Relaxed structures: ZrTiSi4

One point defect at a time was put into ZrTiSi4: Si vacancy (next to 9 Si, 2 Ti and 3 Zr); Zr vacancy. The perfect cell has 36 atoms. Its lattice was held, and the atoms relaxed.

A neutral Si vacancy (next to 9 Si, 2 Ti and 3 Zr) in ZrTiSi4 (F222), 36-atom cell, relaxed in PBE (VASP):
35
Lattice="0 8.5127 0 7.4563 0 4.3954 7.4563 0 -4.3954" pbc="T T T"
Si 7.441 1.363 -4.383
Si 7.448 7.156 -4.388
Si 8.733 0.767 -2.175
Ti 6.214 2.119 -2.198
Si 8.695 3.449 -2.188
Si 6.214 5.054 -2.198
Si 11.173 5.093 -2.193
Ti 3.731 6.412 -2.171
Ti 8.697 6.412 -2.224
Si 6.214 7.72 -2.198
Zr 2.485 0.018 0
Si 4.987 1.363 -0.012
Si 9.942 1.432 0
Si 2.485 2.91 0
Si 7.468 2.884 0.001
Si 12.416 2.884 -0.001
Zr 4.973 4.264 0.003
Zr 9.942 4.334 0
Si 2.485 5.625 0
Si 7.475 5.624 -0.008
Si 12.409 5.624 0.008
Si 4.98 7.156 -0.007
Zr 7.512 8.464 0.009
Zr 12.371 8.464 -0.009
Si 3.764 7.679 2.12
Si 6.214 0.783 2.198
Si 11.151 0.767 2.175
Ti 3.734 2.113 2.195
Ti 8.694 2.113 2.201
Si 6.214 3.442 2.198
Si 11.188 3.449 2.188
Si 8.711 5.093 2.193
Ti 6.214 6.359 2.198
Si 8.663 7.679 2.276
Zr 7.454 4.264 4.392
